Relaxed structures: IrPt3Si4

One point defect at a time was put into IrPt3Si4: Si vacancy (site 4 of 4); Ir vacancy; Si-on-Pt antisite (site 3 of 3). The perfect cell has 32 atoms. Its lattice was held, and the atoms relaxed.

A neutral Si vacancy (site 4 of 4) in IrPt3Si4 (Pm), 32-atom cell, relaxed in r2SCAN:
31
Lattice="-5.4911 0 -5.9667 5.5297 0 -6.0025 5.5104 -7.1811 -0.0179" pbc="T T T"
Pt 2.81 -5.386 -10.187
Pt 2.837 -1.77 -10.203
Si 0.875 -3.709 -9.364
Si 1 -0.005 -9.436
Si 4.589 -5.386 -8.502
Si -0.912 -1.858 -8.428
Si 4.598 -1.733 -8.446
Pt 2.779 -3.582 -7.815
Pt 2.778 -0.068 -7.783
Pt -2.731 -0.008 -7.797
Ir 5.52 -3.587 -7.214
Ir 0.01 -0.004 -7.196
Ir 0.066 -3.637 -7.119
Si 7.3 -5.386 -6.583
Si 1.721 -5.386 -6.512
Si 1.66 -1.835 -6.535
Si 9.279 -7.175 -5.567
Si 3.814 -7.149 -5.52
Si -1.741 -3.596 -5.531
Si 3.814 -3.623 -5.52
Pt 5.581 -5.386 -4.89
Pt 0.02 -5.386 -4.784
Pt 5.564 -1.845 -4.776
Pt 0.053 -1.746 -4.758
Pt 2.802 -5.386 -4.272
Pt 2.818 -1.821 -4.218
Si 0.981 -3.586 -3.451
Si 6.366 -7.063 -3.398
Pt 2.759 -3.522 -1.799
Ir 5.557 -7.134 -1.152
Si 1.641 -1.755 -0.55

A neutral Si vacancy (site 4 of 4) in IrPt3Si4 (Pm), 32-atom cell, relaxed in PBE:
31
Lattice="-5.5331 0 -6.0027 5.5725 0 -6.0392 5.5528 -7.2225 -0.0182" pbc="T T T"
Pt 2.856 -1.784 -10.26
Pt 2.827 -5.417 -10.244
Si 1.011 -0.005 -9.497
Si 0.885 -3.73 -9.424
Si 4.622 -5.417 -8.549
Si -0.921 -1.869 -8.476
Si 4.631 -1.742 -8.494
Pt 2.804 -3.604 -7.865
Pt 2.805 -0.065 -7.835
Pt -2.749 -0.007 -7.847
Ir 5.564 -3.605 -7.256
Ir 0.067 -3.662 -7.161
Ir 0.012 -0.006 -7.238
Si 1.735 -5.417 -6.55
Si 7.35 -5.417 -6.628
Si 1.674 -1.844 -6.578
Si 9.353 -7.216 -5.598
Si -1.752 -3.618 -5.561
Si 3.844 -7.192 -5.549
Si 3.844 -3.642 -5.549
Pt 5.62 -5.417 -4.924
Pt 0.015 -5.417 -4.814
Pt 5.604 -1.855 -4.81
Pt 0.051 -1.756 -4.792
Pt 2.821 -5.417 -4.291
Pt 2.836 -1.828 -4.239
Si 0.992 -3.606 -3.476
Si 6.418 -7.104 -3.422
Pt 2.785 -3.547 -1.814
Ir 5.6 -7.172 -1.158
Si 1.654 -1.767 -0.557

A neutral Ir vacancy in IrPt3Si4 (Pm), 32-atom cell, relaxed in r2SCAN:
31
Lattice="-5.4911 0 -5.9667 5.5297 0 -6.0025 5.5104 -7.1811 -0.0179" pbc="T T T"
Pt 2.804 -1.803 -10.153
Pt 2.839 -5.378 -10.146
Si 0.978 -3.591 -9.468
Si 0.988 0 -9.388
Si 4.611 -5.339 -8.445
Si -0.899 -1.842 -8.427
Pt 2.743 -3.591 -7.783
Pt -2.8 0 -7.766
Pt 2.846 0 -7.774
Ir -0.015 -3.783 -7.203
Ir 5.495 -3.398 -7.221
Ir 0.02 0 -7.175
Si 1.728 -5.41 -6.526
Si 7.258 -5.384 -6.516
Si 1.748 -1.798 -6.498
Si 3.834 0 -5.552
Si -1.714 -3.61 -5.501
Si 3.796 -3.571 -5.519
Si -1.726 0 -5.527
Pt 5.54 -5.334 -4.911
Pt 0.03 -1.847 -4.893
Pt 0.037 -5.49 -4.825
Pt 5.548 -1.691 -4.843
Pt 2.785 -5.378 -4.169
Pt 2.82 -1.803 -4.161
Si 0.959 -3.59 -3.483
Si 0.875 0 -3.335
Si 4.588 -5.584 -2.509
Si -0.922 -1.598 -2.491
Pt 2.724 -3.59 -1.799
Si 1.709 -1.771 -0.541

A neutral Ir vacancy in IrPt3Si4 (Pm), 32-atom cell, relaxed in PBE:
31
Lattice="-5.5331 0 -6.0027 5.5725 0 -6.0392 5.5528 -7.2225 -0.0182" pbc="T T T"
Pt 2.858 -5.411 -10.204
Pt 2.826 -1.815 -10.211
Si 0.986 -3.611 -9.529
Si 1 0 -9.447
Si 4.643 -5.37 -8.491
Si -0.91 -1.853 -8.473
Pt 2.769 -3.61 -7.834
Pt -2.819 0 -7.815
Pt 2.872 0 -7.823
Ir 5.54 -3.421 -7.262
Ir -0.012 -3.801 -7.244
Ir 0.022 0 -7.218
Si 1.74 -5.441 -6.57
Si 7.31 -5.414 -6.563
Si 1.757 -1.809 -6.545
Si -1.737 0 -5.553
Si 3.863 0 -5.584
Si -1.727 -3.633 -5.531
Si 3.826 -3.59 -5.549
Pt 0.036 -5.525 -4.859
Pt 5.58 -5.366 -4.945
Pt 0.028 -1.856 -4.927
Pt 5.589 -1.697 -4.878
Pt 2.806 -5.408 -4.19
Pt 2.838 -1.812 -4.183
Si 0.966 -3.611 -3.508
Si 0.883 0 -3.358
Si 4.627 -5.617 -2.516
Si -0.926 -1.606 -2.498
Pt 2.75 -3.613 -1.813
Si 1.72 -1.782 -0.549

A neutral Si-on-Pt antisite (site 3 of 3) in IrPt3Si4 (Pm), 32-atom cell, relaxed in r2SCAN:
32
Lattice="-5.4911 0 -5.9667 5.5297 0 -6.0025 5.5104 -7.1811 -0.0179" pbc="T T T"
Pt 2.933 -5.386 -10.189
Pt 2.797 -1.753 -10.154
Si 0.965 -3.582 -9.437
Si 0.948 -0.013 -9.422
Si -0.908 -1.818 -8.457
Si 4.602 -1.773 -8.475
Si 4.603 -5.386 -8.435
Pt 8.283 -7.165 -7.836
Pt 2.757 -3.565 -7.84
Pt -2.753 -0.026 -7.822
Ir 5.521 -3.569 -7.168
Ir 0.011 -0.021 -7.151
Ir -0.008 -3.637 -7.118
Si 1.778 -5.386 -6.553
Si 7.264 -5.386 -6.518
Si 1.724 -1.802 -6.5
Si 3.786 -3.583 -5.534
Si -1.779 -3.533 -5.51
Si 3.731 -0.058 -5.528
Si -1.724 -0.007 -5.516
Si 0.141 -5.386 -4.769
Pt 5.588 -5.386 -4.827
Pt 0.009 -1.801 -4.823
Pt 5.52 -1.79 -4.841
Pt 2.81 -5.386 -4.259
Pt 2.778 -1.838 -4.169
Si 0.946 -0.009 -3.453
Si 0.928 -3.577 -3.438
Si 4.571 -5.386 -2.518
Pt 2.753 -3.606 -1.834
Ir 5.483 -7.135 -1.151
Si 1.705 -1.789 -0.516

A neutral Si-on-Pt antisite (site 3 of 3) in IrPt3Si4 (Pm), 32-atom cell, relaxed in PBE:
32
Lattice="-5.5331 0 -6.0027 5.5725 0 -6.0392 5.5528 -7.2225 -0.0182" pbc="T T T"
Pt 2.936 -5.417 -10.24
Pt 2.815 -1.757 -10.21
Si 0.976 -3.603 -9.497
Si 0.962 -0.007 -9.49
Si 4.624 -5.417 -8.486
Si -0.912 -1.842 -8.495
Si 4.641 -1.769 -8.513
Pt 8.352 -7.207 -7.885
Pt 2.782 -3.576 -7.893
Pt -2.771 -0.036 -7.874
Ir 5.567 -3.591 -7.217
Ir 0.015 -0.021 -7.199
Ir -0.006 -3.686 -7.143
Si 1.823 -5.417 -6.602
Si 7.317 -5.417 -6.564
Si 1.73 -1.813 -6.543
Si 3.822 -3.599 -5.566
Si -1.8 -3.556 -5.531
Si 3.753 -0.055 -5.55
Si -1.73 -0.012 -5.548
Pt 5.624 -5.417 -4.864
Pt 0.006 -1.814 -4.853
Pt 5.559 -1.797 -4.871
Si 0.143 -5.417 -4.825
Pt 2.831 -5.417 -4.283
Pt 2.796 -1.854 -4.189
Si 0.942 -3.604 -3.469
Si 0.957 -0.008 -3.477
Si 4.596 -5.417 -2.539
Pt 2.78 -3.627 -1.846
Ir 5.528 -7.148 -1.141
Si 1.71 -1.798 -0.522
